NbGeN2O (Cm)

This crystal was derived from TiGeN2O (Cm; itself made from Ge2N2O by substitution) by replacing Ti by Nb.

Method
r2SCAN: meta-GGA DFT (VASP), gave the structure
MACE-MPA-0: machine-learned potential, relaxed for itself

Computing times, on virtual CPUs of a shared server
Method | k-points | One run
r2SCAN (VASP) | 6×6×5 | 3 min on 4 CPUs
mBJ (VASP) | 6×6×5 | 22 min on 1 CPU
MACE-MPA-0 | n/a | under 1 s on 1 CPU
One run is the wall time to compute the 10-atom cell from scratch, at fixed geometry with those k-points, plus any analysis of its bands, orbitals and charges, which differs between methods.

Structure
data_NbGeN2O
_symmetry_space_group_name_H-M 'Cm'
_symmetry_Int_Tables_number 8
_cell_length_a 5.394
_cell_length_b 9.928
_cell_length_c 5.519
_cell_angle_alpha 90
_cell_angle_beta 95.02
_cell_angle_gamma 90
loop_
_atom_site_label
_atom_site_fract_x
_atom_site_fract_y
_atom_site_fract_z
N1 0.3697 0.3082 0.2048
N2 0.0234 0.2758 0.7051
O1 0.2681 0 0.358
O2 0.898 0 0.7811
Nb1 0.2075 0.185 0.4187
Ge1 0.3164 0.3356 0.8799

Nb has 4 N at 1.96 to 2.25 and 1 O at 1.90 Å; Ge has 3 N at 1.81 to 1.89 and 1 O at 1.79 Å.

Properties
Property | Method and value
Formation energy (eV/atom) | r2SCAN gives −1.015, MACE-MPA-0 gives −0.884
Volume per atom (Å³) | r2SCAN gives 14.72, MACE-MPA-0 gives 15.60
Bulk modulus (GPa) | MACE-MPA-0 gives 55

It has no band gap in r2SCAN.

Stability
At 0 K, MACE-MPA-0 finds no imaginary vibration in a supercell of 80 atoms.